Relaxed structures: Mn2FeAl

In Mn2FeAl, a fraction x of the Fe atoms was replaced by V. Every composition used one cell of 16 atoms with 4 of these sites, and the atoms and the lattice relaxed.

Mn2FeAl (Fm-3m), spin-polarized, not the ground state, relaxed in r2SCAN (VASP):
{"group": "Fm-3m", "cell": {"a": 5.899}, "sites": [["Al", "4b", 0, 0, 0.5], ["Fe", "4a", 0, 0, 0], ["Mn", "8c", 0.25, 0.25, 0.25]]}

Mn4VFeAl2 (P4/mmm), spin-polarized, relaxed in PBEsol (GPAW) (doubtful):
{"group": "P4/mmm", "cell": {"a": 4.034, "c": 5.687}, "sites": [["Al", "1b", 0, 0, 0.5], ["Al", "1c", 0.5, 0.5, 0], ["Fe", "1d", 0.5, 0.5, 0.5], ["Mn", "4i", 0, 0.5, 0.2553], ["V", "1a", 0, 0, 0]]}

Mn4VFeAl2 (P4/mmm), spin-polarized, relaxed in r2SCAN (VASP) (doubtful):
{"group": "P4/mmm", "cell": {"a": 4.165, "c": 6.109}, "sites": [["Al", "1b", 0, 0, 0.5], ["Al", "1c", 0.5, 0.5, 0], ["Fe", "1d", 0.5, 0.5, 0.5], ["Mn", "4i", 0, 0.5, 0.2544], ["V", "1a", 0, 0, 0]]}

Mn8V3FeAl4 (Pm-3m), spin-polarized, relaxed in r2SCAN (VASP) (doubtful):
{"group": "Pm-3m", "cell": {"a": 6.012}, "sites": [["Al", "1a", 0, 0, 0], ["Al", "3c", 0, 0.5, 0.5], ["Fe", "1b", 0.5, 0.5, 0.5], ["Mn", "8g", 0.2535, 0.2535, 0.2535], ["V", "3d", 0, 0, 0.5]]}

Mn2VAl (Fm-3m), spin-polarized, relaxed in PBEsol (GPAW) (doubtful):
{"group": "Fm-3m", "cell": {"a": 5.759}, "sites": [["Al", "4b", 0, 0, 0.5], ["Mn", "8c", 0.25, 0.25, 0.25], ["V", "4a", 0, 0, 0]]}
